Relaxed structures: InAl2As3

In strained InAl2As3, one Al atom in 8 (site 1 of 2) was replaced by Mg, Sn or Pb. All runs used one cell of 24 atoms, in which the atoms and the lattice normal to the strained plane relaxed.

InAl2As3 (P3m1), under -1% of biaxial strain in the (0001) plane ({111} on the underlying cubic axes), relaxed in PBEsol (Quantum ESPRESSO):
{"group": "P3m1", "cell": {"a": 4.069, "c": 10.117}, "sites": [["Al", "1b", "1/3", "2/3", 0.3396], ["Al", "1c", "2/3", "1/3", 0.6606], ["As", "1a", 0, 0, 0.2624], ["As", "1b", "1/3", "2/3", 0.5828], ["As", "1c", "2/3", "1/3", 0.9017], ["In", "1a", 0, 0, 0.003]]}

InAl2As3 (P3m1), under -1% of biaxial strain in the (0001) plane ({111} on the underlying cubic axes), relaxed in PBE (GPAW):
{"group": "P3m1", "cell": {"a": 4.069, "c": 10.299}, "sites": [["Al", "1b", "1/3", "2/3", 0.3407], ["Al", "1c", "2/3", "1/3", 0.6613], ["As", "1a", 0, 0, 0.2618], ["As", "1b", "1/3", "2/3", 0.5819], ["As", "1c", "2/3", "1/3", 0.9004], ["In", "1a", 0, 0, 0.0039]]}

Mg substituting for Al (site 1 of 2) in InAl2As3 (P3m1), under -1% of biaxial strain in the (0001) plane ({111} on the underlying cubic axes), 1 in 8, relaxed in PBEsol (Quantum ESPRESSO):
{"group": "P3m1", "cell": {"a": 8.139, "c": 10.232}, "sites": [["Al", "1c", "2/3", "1/3", 0.3449], ["Al", "3d", 0.0039, 0.5019, 0.6562], ["Al", "3d", 0.1693, 0.3386, 0.3405], ["As", "1a", 0, 0, 0.9083], ["As", "1b", "1/3", "2/3", 0.253], ["As", "1c", "2/3", "1/3", 0.5848], ["As", "3d", 0.1709, 0.3418, 0.5784], ["As", "3d", 0.3346, 0.1673, 0.2663], ["As", "3d", 0.502, 0.0041, 0.8983], ["In", "1b", "1/3", "2/3", 0.9983], ["In", "3d", 0.333, 0.1665, 0.011], ["Mg", "1a", 0, 0, 0.6585]]}

Mg substituting for Al (site 1 of 2) in InAl2As3 (P3m1), under -1% of biaxial strain in the (0001) plane ({111} on the underlying cubic axes), 1 in 8, relaxed in PBE (GPAW):
{"group": "P3m1", "cell": {"a": 8.139, "c": 10.418}, "sites": [["Al", "1c", "2/3", "1/3", 0.3459], ["Al", "3d", 0.0045, 0.5022, 0.6559], ["Al", "3d", 0.1692, 0.3383, 0.3415], ["As", "1a", 0, 0, 0.9087], ["As", "1b", "1/3", "2/3", 0.2533], ["As", "1c", "2/3", "1/3", 0.5838], ["As", "3d", 0.1701, 0.3402, 0.5772], ["As", "3d", 0.3347, 0.1674, 0.2657], ["As", "3d", 0.5018, 0.0037, 0.8966], ["In", "1b", "1/3", "2/3", 0], ["In", "3d", 0.3338, 0.1669, 0.012], ["Mg", "1a", 0, 0, 0.6614]]}

Sn substituting for Al (site 1 of 2) in InAl2As3 (P3m1), under -1% of biaxial strain in the (0001) plane ({111} on the underlying cubic axes), 1 in 8, spin-polarized, relaxed in PBEsol (Quantum ESPRESSO):
{"group": "P3m1", "cell": {"a": 8.139, "c": 10.251}, "sites": [["Al", "1c", "2/3", "1/3", 0.3416], ["Al", "3d", 0.168, 0.336, 0.3357], ["Al", "3d", 0.5021, 0.0042, 0.6634], ["As", "1a", 0, 0, 0.916], ["As", "1b", "1/3", "2/3", 0.2565], ["As", "1c", "2/3", "1/3", 0.5817], ["As", "3d", 0.1777, 0.3554, 0.5763], ["As", "3d", 0.3345, 0.1672, 0.2644], ["As", "3d", 0.5002, 0.0004, 0.9008], ["In", "1b", "1/3", "2/3", 0.0006], ["In", "3d", 0.3395, 0.1697, 0.0075], ["Sn", "1a", 0, 0, 0.6596]]}

Sn substituting for Al (site 1 of 2) in InAl2As3 (P3m1), under -1% of biaxial strain in the (0001) plane ({111} on the underlying cubic axes), 1 in 8, spin-polarized, relaxed in PBE (GPAW):
{"group": "P3m1", "cell": {"a": 8.139, "c": 10.476}, "sites": [["Al", "1c", "2/3", "1/3", 0.3442], ["Al", "3d", 0.1682, 0.3363, 0.3364], ["Al", "3d", 0.5017, 0.0034, 0.6632], ["As", "1a", 0, 0, 0.9191], ["As", "1b", "1/3", "2/3", 0.2545], ["As", "1c", "2/3", "1/3", 0.5814], ["As", "3d", 0.1772, 0.3544, 0.5741], ["As", "3d", 0.3353, 0.1676, 0.264], ["As", "3d", 0.5003, 0.0005, 0.8984], ["In", "1b", "1/3", "2/3", 0.0004], ["In", "3d", 0.3412, 0.1706, 0.009], ["Sn", "1a", 0, 0, 0.6648]]}

Pb substituting for Al (site 1 of 2) in InAl2As3 (P3m1), under -1% of biaxial strain in the (0001) plane ({111} on the underlying cubic axes), 1 in 8, relaxed in PBEsol (Quantum ESPRESSO):
{"group": "P3m1", "cell": {"a": 8.139, "c": 10.326}, "sites": [["Al", "1c", "2/3", "1/3", 0.3452], ["Al", "3d", 0.1693, 0.3387, 0.3344], ["Al", "3d", 0.5014, 0.0027, 0.6625], ["As", "1a", 0, 0, 0.9287], ["As", "1b", "1/3", "2/3", 0.2492], ["As", "1c", "2/3", "1/3", 0.5835], ["As", "3d", 0.1819, 0.3639, 0.5719], ["As", "3d", 0.3358, 0.1679, 0.2663], ["As", "3d", 0.5012, 0.0024, 0.8993], ["In", "1b", "1/3", "2/3", 0.9952], ["In", "3d", 0.3419, 0.1709, 0.0106], ["Pb", "1a", 0, 0, 0.6632]]}

Pb substituting for Al (site 1 of 2) in InAl2As3 (P3m1), under -1% of biaxial strain in the (0001) plane ({111} on the underlying cubic axes), 1 in 8, relaxed in PBE (GPAW):
{"group": "P3m1", "cell": {"a": 8.139, "c": 10.526}, "sites": [["Al", "1c", "2/3", "1/3", 0.3471], ["Al", "3d", 0.1692, 0.3383, 0.335], ["Al", "3d", 0.501, 0.0019, 0.6622], ["As", "1a", 0, 0, 0.9313], ["As", "1b", "1/3", "2/3", 0.2489], ["As", "1c", "2/3", "1/3", 0.5832], ["As", "3d", 0.1811, 0.3623, 0.5704], ["As", "3d", 0.3367, 0.1683, 0.2656], ["As", "3d", 0.501, 0.002, 0.8972], ["In", "1b", "1/3", "2/3", 0.9963], ["In", "3d", 0.3438, 0.1719, 0.0116], ["Pb", "1a", 0, 0, 0.6673]]}
